Crystal record: Tm2Mn2Ge3Si (Immm)

The starting structure is that of NdPtGe2 (Immm), with Nd replaced by Tm, Pt replaced by Mn, and the Ge on one of its sites replaced by Si.

Method
VASP relaxed the atoms and the lattice in PBE, with PBE PAW potentials (Si, Mn_pv, Ge_d, Tm_3), a 520 eV cutoff, Gaussian smearing of 0.1 eV and 6×6×6 k-points along the computed cell's own vectors. The spins are collinear and spin–orbit coupling is left out, so no moment has an orbital part. An atom's moment is the part within a sphere round it, so the atoms' moments needn't add up to the cell's. In a test, such moments on V to Ni lay typically 0.2 to 0.4 μB from measured ordered moments. In a test, a search of spin orders like the one below ended with antiparallel spins for three in four known antiferromagnets, and with parallel ones for seven in eight ferromagnets.

Computing times, on virtual CPUs of a shared Intel Xeon server
Method | k-points | Work | Runs | Total CPU time
PBE (VASP) | 6×6×6 | 1 cell of 16 atoms, relaxed | 5 | 6.2 h
A total includes any relaxation, mostly from another method's geometry, and further runs for band edges, spin states, other properties or references, whose cells and meshes can differ.

The 4f electrons of Tm are frozen in the core, as in Tm³⁺, so no computed moment includes theirs. By Hund's rules the free ion has 7 μB, from spin and orbit together, and a crystal's field can lower that. The PBE formation energy is against the pure elements, each relaxed by the same method, and has no fitted corrections. In a test on known compounds, such values lay typically 0.05 eV per atom from measured enthalpies, and over 0.18 in one case of ten. It doesn't show whether the crystal is stable against other compounds.

Structure
The crystal is orthorhombic, Immm (No. 71), with a = 4.339 Å, b = 8.735 Å, c = 15.247 Å. These and the sites are of the conventional cell, and the computed one has 16 atoms.

Element | Site | Position | Spin moment in PBE, without the 4f electrons of Tm (μB)
Si | 4i | 0, 0, 0.4199 | −0.05
Mn | 8l | 0, 0.2478, 0.3470 | 2.30
Ge | 4j | 1/2, 0, 0.0814 | −0.03
Ge | 8l | 0, 0.3464, 0.1887 | −0.06
Tm | 4g | 0, 0.2438, 0 | −0.05
Tm | 4i | 0, 0, 0.2101 | −0.07

Results
Net spin moment of the 16-atom cell, without the 4f electrons of Tm: PBE gives 8.92 μB
Formation energy: PBE gives −0.404 eV/atom
Volume: PBE gives 18.06 Å³ per atom

In PBE the state given has parallel spins, and no gap or one of under 0.1 eV. Its spins started with sizes of 4 μB on Mn. The crystal was first relaxed from a start with parallel spins, and two other patterns of signs were then tried at that geometry. The first state is the one given. The nearest other had antiparallel spins that cancel, and lay 53 meV per atom of Mn above it. An order that wasn't tried may lie lower. The relaxation kept the symmetry of the atoms and their starting spins. Any distortions of under 0.02 Å were then averaged out.